TaCuZn2 (P4mm)

The starting structure is a calculated one from the Alexandria database (agm003178165).

How was it computed?
Structure relaxed by r2SCAN in our DFT code. Relaxed separately: the hybrid HSE06 (our DFT code).

Computing times, on virtual CPUs of a shared AMD EPYC server
Method | k-points | One run
r2SCAN (our DFT code) | 12×12×5 | 39 s on 1 CPU
r2SCAN+SOC (our DFT code) | 12×12×5 | 79 s on 1 CPU
HSE12 (our DFT code) | 10×10×4 | 53 s on 2 CPUs
HSE06 (our DFT code) | 10×10×4 | 67 s on 2 CPUs
One run is the wall time to compute the 4-atom cell from scratch, at fixed geometry with those k-points, plus any analysis of its bands, orbitals and charges, which differs between methods.

The plasma energy is the unscreened one, from the bands' slopes on the Fermi surface, which was sampled on a fine grid of its own, and not on the k-mesh. It is not the plasmon's energy, which is shifted by transitions between bands. Among metals that have been measured, Drude fits to optical data mostly come within 10% of such values for simple and noble metals. They are up to about 40% lower for transition metals and their compounds, and lower still for strongly correlated ones. The mean over directions is a root mean square. Spin-orbit coupling can matter with Ta: in tests on metals with 5d elements, it lowered the plasma energy by 5% typically and 17% at most. The resistivity is only the part that phonons cause in a perfect, ordered crystal, by the Boltzmann equation with harmonic phonons and no thermal expansion. In tests, half of 74 compounds measured 1.1 to 2 times r2SCAN's value, or 1.2 to 2.1 times PBEsol's, in part from their defects. A quarter measured more, carbides often several times as much, and a few about a third less than was computed. Spin-orbit coupling is left out, and can matter with Ta: in tests with Ta, W, Re, Ir and Pt, leaving it out put the resistivity 4 to 36% low. The mean over directions is the inverse of the mean conductivity, and is near a polycrystal's value. HSE06 tends to make a metal's bands too wide and its moments too large, so a GGA is often nearer to measurement.

Where are the atoms?
Tetragonal, P4mm (No. 99), with a = 2.819 Å, c = 7.152 Å
Cu 1b (1/2, 1/2, 0.263)
Zn 1a (0, 0, 0.478), 1b (1/2, 1/2, 0.723)
Ta 1a (0, 0, 0.000)

What does the calculation predict?
Property | r2SCAN | HSE06
Formation energy (eV/atom) | −0.038 | −0.022
Volume per atom (Å³) | 14.21 | 14.64
Resistivity from phonons at 300 K (mean over directions), in μΩ cm | 11.4 | n/a
Drude plasma energy (mean over directions), in eV | 6.20 | n/a

It has no band gap in r2SCAN. It has none in HSE12 or HSE06 either. VdW-DF2 in the program VASP disagrees on the volume per atom, giving 16.16 Å³.

What is known of its stability?
At 0 K, r2SCAN finds no imaginary vibration in a supercell of 200 atoms.